Relaxed structures: ZnBi2O6

In ZnBi2O6, a fraction x of the Zn atoms was replaced by Cd. Every composition used one cell of 18 atoms with 2 of these sites, and the atoms and the lattice relaxed.

ZnBi2O6 (Pmn21), relaxed in r2SCAN (VASP):
{"group": "Pmn2_1", "cell": {"a": 7.862, "b": 5.739, "c": 5.324}, "sites": [["Bi", "4b", 0.2476, 0.2414, 0.0089], ["O", "2a", 0, 0.3216, 0.8789], ["O", "2a", 0, 0.7881, 0.6739], ["O", "4b", 0.1687, 0.481, 0.2841], ["O", "4b", 0.1778, 0.9242, 0.1673], ["Zn", "2a", 0, 0.6762, 0.0368]]}

CdBi2O6 (Pmn21), relaxed in PBE (VASP):
{"group": "Pmn2_1", "cell": {"a": 8.13, "b": 5.874, "c": 5.634}, "sites": [["Bi", "4b", 0.249, 0.2422, 0.0047], ["Cd", "2a", 0, 0.6855, 0.0264], ["O", "2a", 0, 0.3036, 0.8914], ["O", "2a", 0, 0.7832, 0.6388], ["O", "4b", 0.1822, 0.4712, 0.2888], ["O", "4b", 0.1864, 0.9375, 0.1833]]}
